Trigonal LaPdGaAl from first principles

The starting structure is a calculated one from the Alexandria database (agm005192468).

How was it computed?
r2SCAN: meta-GGA DFT (our DFT code), gave the structure
PBEsol: plane-wave DFT (our DFT code), relaxed for itself

Computing times, on virtual CPUs of a shared AMD EPYC server
Method | k-points | One run
r2SCAN (our DFT code) | 10×10×10 | 52 s on 1 CPU
PBEsol (our DFT code) | 10×10×10 | 34 s on 1 CPU
TASK (VASP) | 10×10×10 | not given
MS2 (GPAW) | 10×10×10 | not given
HISS (our DFT code) | 8×8×8 | 57 s on 4 CPUs
HSE06 (our DFT code) | 8×8×8 | 57 s on 4 CPUs
One run is the wall time to compute the 4-atom cell from scratch, at fixed geometry with those k-points, plus any analysis of its bands, orbitals and charges, which differs between methods.

The plasma energy is the unscreened one, from the bands' slopes on the Fermi surface, which was sampled on a fine grid of its own, and not on the k-mesh. It is not the plasmon's energy, which is shifted by transitions between bands. Among metals that have been measured, Drude fits to optical data mostly come within 10% of such values for simple and noble metals. They are up to about 40% lower for transition metals and their compounds, and lower still for strongly correlated ones. The mean over directions is a root mean square, and can be far from the value in any one direction: here the values in the basal plane and along c differ by a factor of up to 1.9. The resistivity is only the part that phonons cause in a perfect, ordered crystal, by the Boltzmann equation with harmonic phonons and no thermal expansion. In tests, half of 74 compounds measured 1.1 to 2 times r2SCAN's value, or 1.2 to 2.1 times PBEsol's, in part from their defects. A quarter measured more, carbides often several times as much, and a few about a third less than was computed. The mean over directions is the inverse of the mean conductivity, and is near a polycrystal's value.

Where are the atoms?
data_LaPdGaAl
_symmetry_space_group_name_H-M 'R3m'
_symmetry_Int_Tables_number 160
_cell_length_a 4.272
_cell_length_b 4.272
_cell_length_c 16.53
_cell_angle_alpha 90
_cell_angle_beta 90
_cell_angle_gamma 120
loop_
_atom_site_label
_atom_site_fract_x
_atom_site_fract_y
_atom_site_fract_z
Al1 0 0 0.7965
Ga1 0 0 0.2104
Pd1 0 0 0.4972
La1 0 0 0.9999

What does the calculation predict?
Property | r2SCAN | PBEsol
Formation energy (eV/atom) | −0.771 | −0.718
Volume per atom (Å³) | 21.77 | 21.08
Resistivity from phonons at 300 K (mean over directions), in μΩ cm | 32.6 | 32.2
Drude plasma energy (mean over directions), in eV | 4.17 | 4.06

It has no band gap in r2SCAN. It has none in HISS or HSE06 either.

What is known of its stability?
At 0 K, r2SCAN finds no imaginary vibration in a supercell of 256 atoms.